Relaxed structures: GaP

In GaP, a fraction x of the P atoms was replaced by Sb. Every composition used one cell of 8 atoms with 4 of these sites, and the atoms and the lattice relaxed.

GaP (F-43m), relaxed in MS-PBEl (VASP):
{"group": "F-43m", "cell": {"a": 5.488}, "sites": [["Ga", "4a", 0, 0, 0], ["P", "4d", 0.25, 0.25, 0.75]]}

Ga4SbP3 (P-43m), relaxed in HSE06 (our DFT code):
{"group": "P-43m", "cell": {"a": 5.634}, "sites": [["Ga", "4e", 0.2378, 0.2378, 0.7622], ["P", "3d", 0, 0, 0.5], ["Sb", "1b", 0.5, 0.5, 0.5]]}

Ga4SbP3 (P-43m), relaxed in LDA (GPAW):
{"group": "P-43m", "cell": {"a": 5.587}, "sites": [["Ga", "4e", 0.2384, 0.2384, 0.7616], ["P", "3d", 0, 0, 0.5], ["Sb", "1b", 0.5, 0.5, 0.5]]}

Ga4SbP3 (P-43m), relaxed in MS-PBEl (VASP):
{"group": "P-43m", "cell": {"a": 5.656}, "sites": [["Ga", "4e", 0.2382, 0.2382, 0.7618], ["P", "3d", 0, 0, 0.5], ["Sb", "1b", 0.5, 0.5, 0.5]]}

Ga2SbP (P-4m2), relaxed in HSE06 (our DFT code):
{"group": "P-4m2", "cell": {"a": 4.095, "c": 5.822}, "sites": [["Ga", "2g", 0, 0.5, 0.2758], ["P", "1d", 0, 0, 0.5], ["Sb", "1b", 0.5, 0.5, 0]]}

Ga2SbP (P-4m2), relaxed in MS-PBEl (VASP):
{"group": "P-4m2", "cell": {"a": 4.12, "c": 5.826}, "sites": [["Ga", "2g", 0, 0.5, 0.2743], ["P", "1d", 0, 0, 0.5], ["Sb", "1b", 0.5, 0.5, 0]]}

Ga4Sb3P (P-43m), relaxed in HSE06 (our DFT code):
{"group": "P-43m", "cell": {"a": 5.969}, "sites": [["Ga", "4e", 0.2637, 0.2637, 0.7363], ["P", "1b", 0.5, 0.5, 0.5], ["Sb", "3d", 0, 0, 0.5]]}

Ga4Sb3P (P-43m), relaxed in LDA (GPAW):
{"group": "P-43m", "cell": {"a": 5.891}, "sites": [["Ga", "4e", 0.263, 0.263, 0.737], ["P", "1b", 0.5, 0.5, 0.5], ["Sb", "3d", 0, 0, 0.5]]}

Ga4Sb3P (P-43m), relaxed in MS-PBEl (VASP):
{"group": "P-43m", "cell": {"a": 5.973}, "sites": [["Ga", "4e", 0.2649, 0.2649, 0.7351], ["P", "1b", 0.5, 0.5, 0.5], ["Sb", "3d", 0, 0, 0.5]]}

GaSb (F-43m), relaxed in HSE06 (our DFT code):
{"group": "F-43m", "cell": {"a": 6.14}, "sites": [["Ga", "4a", 0, 0, 0], ["Sb", "4d", 0.25, 0.25, 0.75]]}

GaSb (F-43m), relaxed in MS-PBEl (VASP):
{"group": "F-43m", "cell": {"a": 6.171}, "sites": [["Ga", "4a", 0, 0, 0], ["Sb", "4d", 0.25, 0.25, 0.75]]}
